Computed properties of Cs3LaY2S6 (Cm)

This crystal was built from CsScS2 (R3m) by replacing 33.3% of the Sc by La in an ordered pattern, then replacing Sc by Y.

We optimised the atoms and lattice with plane-wave r2SCAN in our DFT code, keeping the symmetry. We then ran the hybrid HSE06 (VASP) on the result. For comparison we relaxed it with PBEsol (our DFT code).

Computing times, on virtual CPUs of a shared AMD EPYC server
Method | k-points | One run
r2SCAN (our DFT code) | 4×4×3 | 85 s on 1 CPU
PBEsol (our DFT code) | 4×4×3 | 52 s on 1 CPU
r2SCAN+SOC (our DFT code) | 4×4×3 | 12 min on 4 CPUs
DD-r2SCANH (VASP) | 2×2×2 | not given
HSE06 (VASP) | 3×3×2 | not given
One run is the wall time to compute the 12-atom cell from scratch, at fixed geometry with those k-points, plus any analysis of its bands, orbitals and charges, which differs between methods. One run of DD-r2SCANH (VASP) leaves out the run for its permittivity. Semilocal runs correct the energies, forces and stresses of HSE06 (VASP) for a coarse k-mesh, and a single run's time leaves them out.

The formation energy's elemental references include the S8 molecule. The HSE06 k-mesh is coarse, which can put its gap about 0.05 eV off.

The crystal is monoclinic (Cm). Its primitive cell in fractional coordinates:
a, b, c = 7.2, 7.201, 8.488 Å; α, β, γ = 73.55°, 81.86°, 60°
S 0.989 0.5628 0.3106
S 0.3333 0.9084 0.3106
S 0.6777 0.2184 0.3106
S 0.3333 0.0934 0.6773
S 0.6813 0.4406 0.6774
S 0.9854 0.7886 0.6774
La 0.3333 0.501 0.4974
Y 0.6667 0.8355 0.4934
Y 0.9999 0.1689 0.4934
Cs 0.002 0.9979 0.0004
Cs 0.3333 0.3349 0.001
Cs 0.6647 0.6666 0.0004

Band gap (eV): r2SCAN gives 2.82, HSE06 gives 3.36, PBEsol gives 2.29
Formation energy (eV/atom): r2SCAN gives −2.160, PBEsol gives −1.897
Volume per atom (Å³): r2SCAN gives 30.46, PBEsol gives 29.18
Mean static permittivity: r2SCAN gives 11.8, PBEsol gives 12.8
Bulk modulus (GPa): PBEsol gives 42
Mean electronic permittivity: r2SCAN gives 4.51, PBEsol gives 5.14

In r2SCAN the gap is indirect; the valence edge is mainly S p; the conduction edge is mainly Y d and La d.

At 0 K, r2SCAN finds no imaginary vibration at the zone centre.